Relaxed structures: BaSiO3

In BaSiO3, one Si atom in 8 was replaced by V, Cr or Sn. All runs used one cell of 40 atoms, in which the atoms and the lattice relaxed.

V substituting for Si in BaSiO3 (P212121), 1 in 8, spin-polarized, relaxed in HSE06:
40
Lattice="-4.5761 5.6434 -0.0076 -4.5679 -5.6367 -0.0022 4.5854 -0.0095 12.6437" pbc="T T T"
O -3.12 -1.527 0.483
O -3.076 3.994 0.767
Si -1.501 -1.684 0.872
Si -6.009 -1.75 1.016
O -5.815 2.396 1.125
O -5.676 -3.299 1.252
Ba -3.54 1.093 1.757
Ba -3.5 -4.635 1.856
O -1.211 -0.682 2.088
O -5.618 -0.701 2.162
O -3.376 -3.496 4.226
O -3.451 2.098 4.195
Ba -1.042 -1.815 4.45
Ba -5.59 -1.76 4.529
O 1.163 -0.451 5.107
O -3.342 -0.464 5.186
Si -3.098 -4.544 5.401
Si -3.101 1.108 5.397
O -6.063 1.18 5.8
O -1.494 1.32 5.774
O 0.789 1.563 6.85
O -3.774 1.55 6.854
Si -0.811 -3.936 7.235
Si -0.822 1.711 7.243
O -1.085 -2.367 7.405
O -1.09 3.255 7.577
Ba -3.283 -1.072 7.993
Ba 1.211 -1.036 8.11
O -1.139 0.659 8.405
O -1.127 -4.909 8.464
O -3.33 -2.221 10.413
O 1.04 -2.099 10.495
Ba -1.205 1.929 10.755
Ba -1.211 -3.977 10.899
O 0.987 0.464 11.444
O -3.346 0.574 11.5
V -3.553 -1.104 11.69
Si 0.733 -1.099 11.707
O -0.875 -1.307 12.138
O -0.805 4.424 12.067

V substituting for Si in BaSiO3 (P212121), 1 in 8, spin-polarized, relaxed in PBEsol:
40
Lattice="-4.5308 5.5898 -0.0117 -4.5264 -5.5861 0.0011 4.5429 -0.0162 12.5448" pbc="T T T"
O -3.135 -1.529 0.497
O -3.11 3.934 0.798
Si -1.496 -1.668 0.87
Si -5.981 -1.744 1.018
O -5.758 2.347 1.1
O -5.632 -3.301 1.231
Ba -3.511 1.071 1.738
Ba -3.468 -4.602 1.837
O -1.217 -0.656 2.093
O -5.586 -0.681 2.162
O -3.396 2.101 4.142
O -3.34 -3.448 4.176
Ba -1.033 -1.802 4.426
Ba -5.543 -1.751 4.509
O -3.314 -0.484 5.145
O 1.154 -0.471 5.076
Si -3.052 1.095 5.344
Si -3.054 -4.503 5.354
O -5.952 1.153 5.717
O -1.424 1.281 5.7
O -3.684 1.557 6.827
O 0.836 1.569 6.827
Si -0.787 -3.897 7.185
Si -0.797 1.692 7.196
O -1.076 -2.32 7.338
O -1.083 3.245 7.52
Ba -3.257 -1.055 7.939
Ba 1.198 -1.022 8.042
O -1.103 -4.889 8.412
O -1.113 0.629 8.36
O -3.299 -2.234 10.316
O 1.006 -2.119 10.391
Ba -1.191 1.922 10.669
Ba -1.192 -3.973 10.834
O 0.969 0.468 11.34
O -3.299 0.581 11.421
V -3.503 -1.109 11.6
Si 0.698 -1.101 11.599
O -0.816 4.403 11.945
O -0.933 -1.292 12.016

V substituting for Si in BaSiO3 (P212121), 1 in 8, spin-polarized, relaxed in r2SCAN:
40
Lattice="-4.5776 5.6355 -0.0134 -4.5704 -5.6296 -0.001 4.5937 -0.0169 12.5746" pbc="T T T"
O -3.146 -1.536 0.48
O -3.107 3.969 0.786
Si -1.521 -1.666 0.864
Si -6.034 -1.735 1.024
O -5.817 2.411 1.128
O -5.677 -3.273 1.292
Ba -3.542 1.098 1.749
Ba -3.498 -4.625 1.854
O -5.649 -0.653 2.142
O -1.238 -0.641 2.064
O -3.353 -3.455 4.213
O -3.419 2.135 4.174
Ba -1.037 -1.804 4.415
Ba -5.593 -1.759 4.496
O -3.342 -0.449 5.124
O 1.168 -0.434 5.051
Si -3.076 -4.527 5.368
Si -3.078 1.116 5.357
O -1.464 1.297 5.73
O -6.037 1.161 5.751
O -3.745 1.555 6.82
O 0.819 1.564 6.824
Si -0.787 -3.946 7.197
Si -0.801 1.685 7.206
O -1.081 -2.381 7.374
O -1.088 3.223 7.562
Ba -3.285 -1.084 7.945
Ba 1.216 -1.047 8.068
O -1.097 -4.942 8.414
O -1.116 0.614 8.352
O -3.33 -2.259 10.351
O 1.012 -2.147 10.436
Ba -1.204 1.922 10.68
Ba -1.207 -4.002 10.848
O 0.979 0.434 11.348
O -3.335 0.565 11.44
V -3.548 -1.123 11.625
Si 0.709 -1.123 11.632
O -0.818 4.425 11.978
O -0.905 -1.314 12.064

V substituting for Si in BaSiO3 (P212121), 1 in 8, spin-polarized, relaxed in r2SCAN+rVV10:
40
Lattice="-4.5565 5.6105 -0.0169 -4.5483 -5.6038 -0.0015 4.5777 -0.0207 12.4618" pbc="T T T"
O -3.16 -1.537 0.482
O -3.123 3.944 0.8
Si -1.529 -1.648 0.852
Si -6.027 -1.717 1.026
O -5.793 2.409 1.12
O -5.656 -3.247 1.305
Ba -3.534 1.097 1.732
Ba -3.486 -4.597 1.84
O -1.247 -0.61 2.041
O -5.641 -0.618 2.126
O -3.379 2.152 4.132
O -3.322 -3.417 4.175
Ba -1.021 -1.792 4.367
Ba -5.56 -1.753 4.454
O 1.171 -0.429 4.993
O -3.32 -0.444 5.055
Si -3.04 -4.502 5.316
Si -3.04 1.115 5.299
O -5.975 1.145 5.68
O -1.421 1.273 5.662
O -3.693 1.552 6.769
O 0.848 1.561 6.78
Si -0.76 -3.938 7.135
Si -0.777 1.663 7.145
O -1.065 -2.376 7.312
O -1.078 3.195 7.509
Ba -3.262 -1.089 7.87
Ba 1.222 -1.05 7.994
O -1.071 -4.947 8.34
O -1.096 0.581 8.28
O -3.315 -2.272 10.253
O 0.986 -2.166 10.334
Ba -1.204 1.915 10.573
Ba -1.203 -4 10.756
O 0.966 0.423 11.226
O -3.317 0.562 11.339
V -3.529 -1.126 11.519
Si 0.685 -1.13 11.518
O -0.83 4.415 11.846
O -0.934 -1.306 11.944

Cr substituting for Si in BaSiO3 (P212121), 1 in 8, spin-polarized, relaxed in HSE06:
40
Lattice="-4.574 5.6357 -0.0152 -4.5675 -5.6304 0.0044 4.5855 -0.0248 12.6475" pbc="T T T"
O -3.107 -1.535 0.492
O -3.072 4 0.739
Si -1.491 -1.692 0.887
Si -5.999 -1.75 1.01
O -5.804 2.379 1.123
O -5.685 -3.3 1.248
Ba -3.537 1.075 1.771
Ba -3.505 -4.628 1.862
O -1.2 -0.694 2.106
O -5.627 -0.705 2.163
O -3.386 -3.503 4.219
O -3.446 2.093 4.197
Ba -5.591 -1.763 4.548
Ba -1.047 -1.804 4.483
O 1.172 -0.455 5.112
O -3.354 -0.466 5.193
Si -3.098 -4.539 5.403
Si -3.104 1.103 5.402
O -6.06 1.198 5.785
O -1.495 1.3 5.775
O 0.792 1.561 6.843
O -3.777 1.561 6.855
Si -0.819 -3.924 7.238
Si -0.818 1.712 7.237
O -1.095 -2.358 7.423
O -1.09 3.26 7.547
Ba -3.292 -1.045 8.054
Ba 1.213 -1.042 8.116
O -1.129 0.67 8.408
O -1.139 -4.911 8.455
O -3.349 -2.237 10.418
O 1.06 -2.121 10.506
Ba -1.203 1.887 10.767
Ba -1.206 -3.989 10.891
O -3.363 0.496 11.378
O 1.006 0.442 11.456
Cr -3.567 -1.156 11.718
Si 0.751 -1.12 11.715
O -0.857 -1.323 12.144
O -0.792 4.403 12.082

Cr substituting for Si in BaSiO3 (P212121), 1 in 8, spin-polarized, relaxed in PBEsol:
40
Lattice="-4.5309 5.5825 -0.0222 -4.5247 -5.5774 0.0105 4.5436 -0.0392 12.549" pbc="T T T"
O -3.12 -1.53 0.505
O -3.105 3.933 0.77
Si -1.483 -1.672 0.885
Si -5.969 -1.742 1.016
O -5.751 2.333 1.092
O -5.636 -3.3 1.238
Ba -3.509 1.057 1.749
Ba -3.47 -4.597 1.843
O -1.204 -0.67 2.115
O -5.595 -0.68 2.165
O -3.396 2.091 4.144
O -3.347 -3.46 4.169
Ba -5.543 -1.757 4.528
Ba -1.039 -1.793 4.462
O 1.162 -0.482 5.085
O -3.326 -0.49 5.159
Si -3.052 -4.502 5.359
Si -3.058 1.088 5.352
O -5.95 1.167 5.704
O -1.427 1.261 5.701
O -3.689 1.567 6.83
O 0.838 1.565 6.819
Si -0.795 -3.887 7.192
Si -0.792 1.692 7.189
O -1.087 -2.312 7.357
O -1.083 3.248 7.488
Ba -3.265 -1.03 8.003
Ba 1.198 -1.032 8.048
O -1.117 -4.891 8.407
O -1.103 0.637 8.362
O -3.318 -2.259 10.317
O 1.025 -2.146 10.404
Ba -1.19 1.882 10.68
Ba -1.189 -3.988 10.829
O -3.317 0.488 11.273
O 0.983 0.442 11.351
Cr -3.51 -1.171 11.627
Si 0.714 -1.126 11.609
O -0.915 -1.319 12.026
O -0.8 4.383 11.961

Cr substituting for Si in BaSiO3 (P212121), 1 in 8, spin-polarized, relaxed in r2SCAN:
40
Lattice="-4.5768 5.6273 -0.0222 -4.5708 -5.6224 0.0073 4.5943 -0.0358 12.5771" pbc="T T T"
O -3.133 -1.544 0.49
O -3.101 3.973 0.76
Si -1.509 -1.674 0.878
Si -6.023 -1.736 1.02
O -5.806 2.393 1.12
O -5.686 -3.276 1.289
Ba -3.539 1.08 1.763
Ba -3.502 -4.618 1.857
O -5.656 -0.659 2.146
O -1.226 -0.657 2.085
O -3.364 -3.465 4.202
O -3.418 2.128 4.176
Ba -5.595 -1.762 4.518
Ba -1.044 -1.792 4.452
O -3.355 -0.452 5.136
O 1.177 -0.44 5.058
Si -3.076 -4.522 5.37
Si -3.083 1.112 5.364
O -6.035 1.181 5.735
O -1.466 1.28 5.732
O -3.751 1.567 6.823
O 0.821 1.565 6.814
Si -0.798 -3.933 7.201
Si -0.795 1.688 7.199
O -1.093 -2.37 7.393
O -1.088 3.229 7.532
Ba -3.294 -1.054 8.014
Ba 1.216 -1.053 8.075
O -1.115 -4.941 8.403
O -1.104 0.624 8.353
O -3.353 -2.286 10.356
O 1.029 -2.174 10.448
Ba -1.202 1.878 10.691
Ba -1.203 -4.018 10.84
O -3.352 0.471 11.291
O 0.997 0.407 11.358
Si 0.726 -1.149 11.64
Cr -3.562 -1.185 11.654
O -0.805 4.405 11.993
O -0.888 -1.335 12.072

Cr substituting for Si in BaSiO3 (P212121), 1 in 8, spin-polarized, relaxed in r2SCAN+rVV10:
40
Lattice="-4.5551 5.6033 -0.0279 -4.5495 -5.5987 0.0087 4.5787 -0.0437 12.461" pbc="T T T"
O -3.147 -1.547 0.49
O -3.118 3.944 0.774
Si -1.518 -1.658 0.868
Si -6.016 -1.721 1.024
O -5.783 2.389 1.111
O -5.663 -3.254 1.306
Ba -3.529 1.077 1.746
Ba -3.487 -4.595 1.842
O -5.649 -0.626 2.13
O -1.239 -0.627 2.063
O -3.377 2.145 4.132
O -3.329 -3.426 4.162
Ba -1.029 -1.78 4.406
Ba -5.562 -1.755 4.477
O 1.18 -0.433 4.995
O -3.332 -0.445 5.069
Si -3.039 -4.496 5.315
Si -3.046 1.113 5.306
O -5.972 1.164 5.66
O -1.424 1.262 5.662
O -3.699 1.568 6.771
O 0.852 1.564 6.765
Si -0.772 -3.925 7.139
Si -0.769 1.667 7.137
O -1.081 -2.366 7.33
O -1.076 3.202 7.481
Ba -3.273 -1.056 7.943
Ba 1.219 -1.056 8.001
O -1.09 -4.948 8.328
O -1.079 0.59 8.276
O -3.339 -2.313 10.256
O 1 -2.206 10.344
Ba -1.201 1.866 10.581
Ba -1.198 -4.026 10.748
O 0.982 0.385 11.227
O -3.331 0.452 11.17
Cr -3.54 -1.201 11.545
Si 0.7 -1.165 11.522
O -0.814 4.389 11.857
O -0.918 -1.337 11.95

Sn substituting for Si in BaSiO3 (P212121), 1 in 8, relaxed in HSE06:
40
Lattice="-4.5865 5.7322 0.0152 -4.5419 -5.6958 -0.0509 4.6127 0.0554 12.6911" pbc="T T T"
O -3.145 -1.581 0.454
Si -1.532 -1.599 0.878
O -3.058 4.027 0.929
Si -5.961 -1.629 1.16
O -5.8 2.689 1.51
Ba -3.439 -4.525 1.832
O -5.58 -3.046 1.771
Ba -3.504 1.238 1.796
O -1.252 -0.405 1.911
O -5.627 -0.396 2.119
O -3.308 -3.477 4.243
Ba -1.013 -1.848 4.235
O -3.451 2.19 4.246
Ba -5.542 -1.788 4.39
O 1.125 -0.421 5.045
O -3.263 -0.429 5.057
Si -3.064 -4.598 5.355
Si -3.068 1.131 5.376
O -6.043 1.132 5.792
O -1.476 1.4 5.774
O -3.749 1.449 6.86
O 0.802 1.556 6.867
Si -0.769 -4.071 7.19
Si -0.811 1.675 7.264
O -1.013 -2.499 7.378
O -1.089 3.175 7.766
Ba -3.214 -1.196 7.862
Ba 1.203 -1.085 8.036
O -1.116 -5.029 8.431
O -1.119 0.551 8.364
O -3.174 -2.24 10.268
O 0.992 -1.966 10.49
Ba -1.21 2.081 10.591
Ba -1.179 -3.954 10.74
O 0.92 0.557 11.572
O -3.292 0.874 11.612
Sn -3.408 -1.029 11.725
Si 0.713 -1.024 11.756
O -0.829 4.431 12.083
O -0.881 -1.341 12.246

Sn substituting for Si in BaSiO3 (P212121), 1 in 8, relaxed in PBEsol:
40
Lattice="-4.5473 5.6796 0.0085 -4.5057 -5.6455 -0.051 4.5845 0.0492 12.5809" pbc="T T T"
O -3.163 -1.573 0.474
Si -1.527 -1.578 0.87
O -3.082 3.983 0.955
Si -5.934 -1.62 1.169
O -5.743 2.635 1.458
Ba -3.412 -4.497 1.809
O -5.546 -3.047 1.775
Ba -3.479 1.22 1.771
O -1.25 -0.393 1.927
O -5.593 -0.374 2.123
O -3.268 -3.428 4.188
Ba -1.001 -1.835 4.207
O -3.399 2.196 4.188
Ba -5.501 -1.777 4.366
O -3.242 -0.451 5.003
O 1.127 -0.447 4.996
Si -3.016 -4.564 5.297
Si -3.021 1.117 5.314
O -5.936 1.093 5.7
O -1.405 1.352 5.69
O -3.661 1.456 6.825
O 0.851 1.545 6.836
Si -0.743 -4.032 7.127
Si -0.783 1.65 7.206
O -1.005 -2.449 7.279
O -1.076 3.163 7.69
Ba -3.191 -1.179 7.784
Ba 1.201 -1.082 7.953
O -1.094 0.523 8.316
O -1.091 -4.998 8.373
O -3.159 -2.258 10.152
O 0.982 -1.986 10.376
Ba -1.187 2.079 10.499
Ba -1.172 -3.956 10.675
O 0.91 0.565 11.452
O -3.251 0.9 11.526
Sn -3.356 -1.019 11.608
Si 0.698 -1.025 11.637
O -0.849 4.443 11.937
O -0.917 -1.339 12.116

Sn substituting for Si in BaSiO3 (P212121), 1 in 8, relaxed in r2SCAN:
40
Lattice="-4.5901 5.7174 0.0126 -4.552 -5.6863 -0.0559 4.6305 0.0611 12.6087" pbc="T T T"
O -3.172 -1.586 0.456
Si -1.549 -1.595 0.853
O -3.087 4.002 0.941
Si -5.996 -1.64 1.156
O -5.799 2.66 1.428
O -5.603 -3.062 1.749
Ba -3.448 -4.53 1.831
Ba -3.517 1.216 1.793
O -1.266 -0.415 1.903
O -5.658 -0.4 2.107
O -3.282 -3.421 4.227
Ba -1.005 -1.814 4.222
O -3.417 2.242 4.225
Ba -5.559 -1.769 4.389
O -3.281 -0.4 4.978
O 1.145 -0.39 4.969
Si -3.04 -4.569 5.313
Si -3.048 1.149 5.328
O -6.019 1.113 5.744
O -1.442 1.353 5.721
O -3.719 1.467 6.819
O 0.834 1.547 6.838
Si -0.743 -4.062 7.144
Si -0.789 1.661 7.212
O -1.01 -2.49 7.316
O -1.081 3.174 7.673
Ba -3.221 -1.188 7.801
Ba 1.221 -1.087 7.986
O -1.105 0.547 8.322
O -1.08 -5.032 8.38
O -3.193 -2.263 10.191
O 0.983 -1.993 10.419
Ba -1.2 2.076 10.551
Ba -1.181 -3.974 10.712
O 0.917 0.546 11.477
Sn -3.411 -1.027 11.639
O -3.286 0.883 11.559
Si 0.7 -1.034 11.673
O -0.845 4.48 11.972
O -0.901 -1.338 12.155

Sn substituting for Si in BaSiO3 (P212121), 1 in 8, relaxed in r2SCAN+rVV10:
40
Lattice="-4.57 5.6872 0.0097 -4.5357 -5.6591 -0.0568 4.6179 0.0607 12.4876" pbc="T T T"
O -3.19 -1.577 0.465
Si -1.559 -1.586 0.834
O -3.105 3.979 0.944
Si -5.995 -1.637 1.149
O -5.776 2.625 1.358
O -5.595 -3.065 1.717
Ba -3.443 -4.517 1.819
Ba -3.512 1.198 1.774
O -1.268 -0.422 1.898
O -5.651 -0.399 2.098
O -3.251 -3.377 4.191
Ba -0.989 -1.792 4.193
O -3.377 2.26 4.18
Ba -5.534 -1.756 4.366
O -3.271 -0.39 4.904
O 1.157 -0.38 4.903
Si -3.004 -4.539 5.259
Si -3.014 1.15 5.266
O -1.4 1.314 5.647
O -5.96 1.098 5.675
O -3.667 1.475 6.763
O 0.862 1.535 6.793
Si -0.716 -4.046 7.084
Si -0.767 1.641 7.145
O -1 -2.478 7.254
O -1.07 3.159 7.578
Ba -3.208 -1.181 7.721
Ba 1.231 -1.088 7.91
O -1.043 -5.033 8.308
O -1.09 0.533 8.256
O -3.194 -2.271 10.085
O 0.968 -2.007 10.314
Ba -1.195 2.066 10.466
Ba -1.181 -3.962 10.63
O 0.911 0.543 11.35
Sn -3.405 -1.02 11.517
O -3.276 0.889 11.46
Si 0.682 -1.033 11.552
O -0.865 4.496 11.83
O -0.926 -1.32 12.024
